Crystal record: Hf3ZrN4 (Imm2)

The starting structure is that of HfN (P6_3/mmc), with 1/4 of the Hf replaced by Zr in one ordered arrangement.

Method
The geometry is from PBE (420 eV cutoff) under symmetry constraints. Values from the machine-learned potential SevenNet-0 follow a separate relaxation.

Computing times, on virtual CPUs of a shared Intel Xeon (Granite Rapids) server
Method | k-points | One run
PBE | 12×12×12 | 79 s on 8 CPUs
r2SCAN | 12×12×12 | 4.5 min on 2 CPUs
SevenNet-0 | n/a | under 1 s on 1 CPU
One run is the wall time to compute the 8-atom cell from scratch, at fixed geometry with those k-points, plus any analysis of its bands, orbitals and charges, which differs between methods.

The density of states is a broadened average over interpolated bands, and can be 20% or more from the value at the Fermi level itself.

Structure
data_Hf3ZrN4
_symmetry_space_group_name_H-M 'Imm2'
_symmetry_Int_Tables_number 44
_cell_length_a 3.167
_cell_length_b 10.926
_cell_length_c 5.487
_cell_angle_alpha 90
_cell_angle_beta 90
_cell_angle_gamma 90
loop_
_atom_site_label
_atom_site_fract_x
_atom_site_fract_y
_atom_site_fract_z
N1 0 0.3747 0.997
N2 0 0.1263 0.003
Zr1 0 0.5 0.3337
Hf1 0 0.2495 0.6667
Hf2 0 0 0.3328

Properties
Property | Method and value
Formation energy (eV/atom) | PBE gives −1.647, SevenNet-0 gives −1.744
Volume per atom (Å³) | PBE gives 11.87, SevenNet-0 gives 11.84
Bulk modulus (GPa) | SevenNet-0 gives 266
Density of states at E_F (states/eV per atom) | PBE gives 0.25

It has no band gap in PBE, and the states at the Fermi level are mainly Hf d and Zr d.

Stability
At 0 K, SevenNet-0 finds no imaginary vibration in a supercell of 32 atoms.